Relaxed structures: RuO2

One point defect at a time was put into RuO2: O vacancy; Ru vacancy; N interstitial. The perfect cell has 24 atoms. Its lattice was held, and the atoms relaxed.

A neutral O vacancy in RuO2 (Pa-3), 24-atom cell, relaxed in PBEsol:
{"group": "R3", "cell": {"a": 6.812, "c": 16.686}, "sites": [["O", "3a", 0, 0, 0.176], ["O", "3a", 0, 0, 0.3237], ["O", "3a", 0, 0, 0.8205], ["O", "9b", 0.0299, 0.2625, 0.4423], ["O", "9b", 0.0341, 0.2651, 0.941], ["O", "9b", 0.0991, 0.7006, 0.2268], ["O", "9b", 0.101, 0.7077, 0.7237], ["Ru", "3a", 0, 0, 0.5034], ["Ru", "3a", 0, 0, 0.9992], ["Ru", "9b", 0.0066, 0.4995, 0.0002], ["Ru", "9b", 0.1666, 0.3333, 0.8331]]}

A neutral Ru vacancy in RuO2 (Pa-3), 24-atom cell, relaxed in PBEsol:
{"group": "R-3", "cell": {"a": 6.812, "c": 16.686}, "sites": [["O", "6c", 0, 0, 0.1739], ["O", "6c", 0, 0, 0.326], ["O", "18f", 0.0163, 0.2574, 0.9406], ["O", "18f", 0.0338, 0.4089, 0.1024], ["Ru", "3a", 0, 0, 0], ["Ru", "9d", 0, 0.5, 0.5], ["Ru", "9e", 0, 0.5, 0]]}

A neutral N interstitial in RuO2 (Pa-3), 24-atom cell, relaxed in PBEsol:
25
Lattice="4.8168 0 4.8168 0 4.8168 4.8168 -4.8168 0 4.8168" pbc="T T T"
O -0.796 0.701 3.153
O -3.122 0.732 4.095
O 0.68 3.16 4.088
O 1.705 0.692 4.178
Ru 2.383 2.409 4.815
O -0.57 1.724 5.435
O 1.685 1.663 6.503
O -2.439 1.873 6.478
O 0.695 4.043 6.48
N -3.554 1.478 6.861
Ru 0.032 2.398 7.211
Ru 4.645 2.424 7.258
O 2.969 3.156 7.843
O -0.692 0.709 7.946
O -1.653 3.179 8.003
O 0.707 3.105 8.917
Ru 2.474 2.459 9.502
Ru -0.007 0.017 9.628
Ru 0.016 4.803 9.628
O -0.789 1.694 10.333
O -1.695 4.106 10.325
O 3.139 4.113 10.309
O 0.712 4.065 11.307
Ru -2.403 4.803 12.027
Ru 2.387 4.8 12.04
